Relaxed structures: GeS2

In GeS2, every Ge atom was replaced by Si or Sn. Each began in the structure of GeS2, and the atoms and the lattice relaxed within its symmetry.

GeS2 (I-42d), relaxed in MS2 (VASP):
{"group": "I-42d", "cell": {"a": 5.69, "c": 8.971}, "sites": [["Ge", "4a", 0, 0, 0], ["S", "8d", 0.2246, 0.75, 0.125]]}

SnS2 (I-42d), relaxed in MS2 (VASP):
{"group": "I-42d", "cell": {"a": 5.977, "c": 9.724}, "sites": [["S", "8d", 0.2416, 0.75, 0.125], ["Sn", "4a", 0, 0, 0]]}

SiS2 (I-42d), held on the lattice of GeS2, relaxed in PBEsol (VASP):
{"group": "I-42d", "cell": {"a": 5.576, "c": 9.012}, "sites": [["S", "8d", 0.214, 0.75, 0.125], ["Si", "4a", 0, 0, 0]]}
